Relaxed structures: YHf2Ni9

One point defect at a time was put into YHf2Ni9: Ni vacancy (site 2 of 3); Hf-on-Ni antisite (site 3 of 3). The perfect cell has 36 atoms. Its lattice was held, and the atoms relaxed.

YHf2Ni9 (C2/m), relaxed in r2SCAN:
{"group": "C2/m", "cell": {"a": 8.373, "b": 4.834, "c": 8.323, "beta": 109.59}, "sites": [["Hf", "4i", 0.1401, 0, 0.4203], ["Ni", "2d", 0, 0.5, 0.5], ["Ni", "4i", 0.088, 0.5, 0.2568], ["Ni", "4i", 0.1661, 0.5, 0.9986], ["Ni", "8j", 0.1657, 0.2464, 0.7433], ["Y", "2a", 0, 0, 0]]}

YHf2Ni9 (C2/m), relaxed in PBEsol:
{"group": "C2/m", "cell": {"a": 8.335, "b": 4.812, "c": 8.287, "beta": 109.59}, "sites": [["Hf", "4i", 0.14, 0, 0.4199], ["Ni", "2d", 0, 0.5, 0.5], ["Ni", "4i", 0.0879, 0.5, 0.2566], ["Ni", "4i", 0.1662, 0.5, 0.9988], ["Ni", "8j", 0.1656, 0.2465, 0.7434], ["Y", "2a", 0, 0, 0]]}

A neutral Ni vacancy (site 2 of 3) in YHf2Ni9 (C2/m), 36-atom cell, relaxed in r2SCAN:
35
Lattice="-2.4172 -1.3956 -7.8412 -7.2517 4.1867 0 0 8.3735 0" pbc="T T T"
Ni -4.837 5.587 -7.832
Y -7.417 6.882 -7.836
Ni -7.249 9.764 -7.832
Ni -3.652 0.683 -5.818
Ni -7.251 2.804 -5.841
Ni -2.416 2.825 -5.8
Ni -8.431 4.869 -5.8
Ni -6.056 4.878 -5.83
Ni -3.614 4.879 -5.841
Ni -4.836 6.993 -5.829
Ni -8.472 9.063 -5.83
Ni -6.031 9.062 -5.829
Hf -4.848 2.798 -4.563
Hf -2.418 6.963 -4.563
Hf -7.237 6.986 -4.536
Ni -2.432 1.387 -3.925
Ni -4.823 5.576 -3.915
Ni -7.252 9.782 -3.915
Hf -7.257 4.177 -3.297
Hf -2.428 4.186 -3.297
Hf -4.817 8.383 -3.293
Ni -3.642 2.111 -2.009
Ni -1.194 2.102 -2.03
Ni -4.843 4.163 -2.008
Ni -6.057 6.29 -2.022
Ni -3.608 6.295 -2.007
Ni -1.234 6.284 -2.008
Ni -7.25 8.356 -2.022
Ni -2.41 8.35 -2.009
Ni -6.021 10.475 -2.007
Y -2.252 4.093 -0.006
Y -7.25 4.377 -0.006
Ni -4.712 5.516 -0.01
Ni -2.541 9.698 -0.011
Ni -7.248 9.908 -0.01

A neutral Ni vacancy (site 2 of 3) in YHf2Ni9 (C2/m), 36-atom cell, relaxed in PBEsol:
35
Lattice="-2.4062 -1.3892 -7.8079 -7.2186 4.1677 0 0 8.3354 0" pbc="T T T"
Ni -4.814 5.562 -7.8
Y -7.375 6.856 -7.803
Ni -7.215 9.72 -7.8
Ni -3.632 0.681 -5.805
Ni -7.217 2.791 -5.812
Ni -2.405 2.809 -5.79
Ni -8.395 4.848 -5.79
Ni -6.028 4.856 -5.804
Ni -3.598 4.858 -5.812
Ni -4.815 6.961 -5.803
Ni -8.434 9.022 -5.804
Ni -6.004 9.02 -5.803
Hf -4.822 2.783 -4.545
Hf -2.407 6.936 -4.545
Hf -7.209 6.952 -4.52
Ni -2.417 1.383 -3.913
Ni -4.806 5.553 -3.896
Ni -7.218 9.732 -3.896
Hf -7.222 4.16 -3.28
Hf -2.415 4.169 -3.28
Hf -4.801 8.342 -3.276
Ni -3.626 2.099 -2.005
Ni -1.189 2.092 -2.013
Ni -4.819 4.144 -2
Ni -6.03 6.261 -2.001
Ni -3.592 6.266 -1.998
Ni -1.226 6.258 -2
Ni -7.218 8.318 -2.001
Ni -2.401 8.313 -2.005
Ni -5.995 10.427 -1.998
Y -2.249 4.078 -0.006
Y -7.218 4.348 -0.006
Ni -4.695 5.492 -0.008
Ni -2.525 9.656 -0.011
Ni -7.216 9.859 -0.008

A neutral Hf-on-Ni antisite (site 3 of 3) in YHf2Ni9 (C2/m), 36-atom cell, relaxed in r2SCAN:
36
Lattice="-2.4172 -1.3956 -7.8412 -7.2517 4.1867 0 0 8.3735 0" pbc="T T T"
Ni -2.451 1.368 -7.837
Y -4.783 2.875 -7.807
Ni -4.84 5.626 -7.835
Y -7.298 6.896 -7.793
Ni -4.728 8.304 -7.783
Ni -7.331 9.822 -7.763
Ni -2.433 2.815 -5.866
Ni -8.445 4.874 -5.869
Ni -3.612 4.897 -5.851
Ni -3.658 0.712 -5.821
Ni -7.253 2.825 -5.793
Ni -6.063 4.883 -5.843
Ni -4.859 6.992 -5.797
Ni -8.489 9.066 -5.796
Ni -6.044 9.054 -5.849
Hf -4.841 2.793 -4.605
Hf -7.32 6.936 -4.564
Hf -2.415 7.06 -4.574
Ni -2.437 1.424 -3.96
Ni -4.834 5.561 -3.925
Ni -7.241 9.77 -3.916
Hf -2.379 4.334 -3.391
Hf -4.943 8.264 -3.382
Hf -7.235 4.177 -3.292
Ni -1.123 2.115 -2.03
Ni -4.828 4.208 -2.014
Ni -6.027 6.301 -1.992
Ni -3.599 6.283 -2.018
Ni -1.223 6.257 -1.987
Ni -7.243 8.346 -2.009
Ni -2.399 8.286 -2.04
Ni -6.059 10.451 -2.013
Hf -3.601 2.078 -1.86
Y -7.242 4.179 -0.011
Ni -4.811 5.535 -0.01
Ni -7.205 9.783 -0.008

A neutral Hf-on-Ni antisite (site 3 of 3) in YHf2Ni9 (C2/m), 36-atom cell, relaxed in PBEsol:
36
Lattice="-2.4062 -1.3892 -7.8079 -7.2186 4.1677 0 0 8.3354 0" pbc="T T T"
Ni -2.44 1.365 -7.805
Y -4.764 2.857 -7.774
Ni -4.819 5.599 -7.802
Y -7.262 6.869 -7.761
Ni -4.705 8.267 -7.755
Ni -7.303 9.78 -7.734
Ni -3.641 0.708 -5.795
Ni -7.221 2.812 -5.768
Ni -2.423 2.802 -5.84
Ni -8.409 4.853 -5.846
Ni -6.036 4.862 -5.818
Ni -3.596 4.873 -5.827
Ni -4.834 6.96 -5.773
Ni -8.449 9.022 -5.77
Ni -6.016 9.014 -5.828
Hf -4.82 2.782 -4.589
Hf -2.403 7.02 -4.557
Hf -7.28 6.907 -4.548
Ni -2.422 1.415 -3.943
Ni -4.811 5.534 -3.907
Ni -7.205 9.724 -3.898
Hf -2.368 4.309 -3.373
Hf -4.916 8.23 -3.365
Hf -7.203 4.158 -3.278
Ni -1.117 2.099 -2.024
Ni -4.814 4.189 -2.001
Ni -1.221 6.223 -1.977
Ni -5.997 6.278 -1.982
Ni -3.584 6.254 -2.007
Ni -7.209 8.31 -1.998
Ni -2.382 8.251 -2.034
Ni -6.036 10.412 -2.001
Hf -3.587 2.07 -1.856
Y -7.21 4.161 -0.008
Ni -4.789 5.513 -0.007
Ni -7.175 9.737 -0.005
